ScHf2Fe9 (R-3m)

The starting structure is a calculated one from the Alexandria database (agm005929156).

The geometry is from PBEsol (VASP, 450 eV cutoff) under symmetry constraints. Single-point runs followed with r2SCAN (VASP) and OFR2 (VASP). Values from the machine-learned potential PET-OMat-S follow a separate relaxation.

Computing times, on virtual CPUs of a shared Intel Xeon server
Method | k-points | One run
PBEsol (VASP) | 7×7×7 | not given
r2SCAN (VASP) | 7×7×7 | not given
OFR2 (VASP) | 7×7×7 | not given
PET-OMat-S | n/a | under 1 s on 1 CPU
PBEsol+DMFT (w2dynamics) | 8×8×8 | 14 min on 16 CPUs
One run is the wall time to compute the 12-atom cell from scratch, at fixed geometry with those k-points, plus any analysis of its bands, orbitals and charges, which differs between methods. DMFT's k-points and times are for primitive cells, which can have fewer atoms, and one run covers its bands and all the iterations of its loop.

OFR2 is an orbital-free form of r2SCAN, made for metals, which takes the density's Laplacian in place of the kinetic energy density. The density of states is a broadened average over interpolated bands, and can be 20% or more from the value at the Fermi level itself. The spins were started parallel, and another order may lie lower.

Property | Method and value
Formation energy (eV/atom) | PBEsol gives −0.252, PET-OMat-S gives −0.209
Spin moment per atom (μB) | PBEsol gives 1.07, r2SCAN gives 1.46, OFR2 gives 1.22
Volume per atom (Å³) | PBEsol gives 12.90, PET-OMat-S gives 13.53
Bulk modulus (GPa) | PET-OMat-S gives 117
Density of states within 0.4 eV of E_F (states/eV per atom) | PBEsol gives 1.05, r2SCAN gives 0.55, OFR2 gives 0.85

It has no band gap in PBEsol, and the states at the Fermi level are mainly Fe d. Dynamical mean-field theory (PBEsol+DMFT in w2dynamics; U = 6.6 eV and J = 0.82 eV on Fe d) describes the paramagnet at 600 K. Such results depend on U and J. The paramagnet is a metal whose quasiparticles are damped, so its mass enhancement is rough. It has a mass enhancement of 2.2 and unscreened d moments of up to 1.2 μB.

At 0 K, PET-OMat-S finds no imaginary vibration in a supercell of 48 atoms.

The crystal is trigonal (R-3m). Its primitive cell in POSCAR format:
ScHf2Fe9
1.0
2.3961 -4.1501 0
4.7921 0 0
-2.3961 1.3834 7.783
Sc Fe Hf
1 9 2
Direct
0 0 0
0.5 0.5 0.5
0.3334 0.3334 0.0003
0.6666 0.6666 0.9997
0.4143 0.9204 0.749
0.5857 0.0796 0.251
0.4143 0.4143 0.749
0.5857 0.5857 0.251
0.9204 0.4143 0.749
0.0796 0.5857 0.251
0.1412 0.1412 0.4237
0.8588 0.8588 0.5763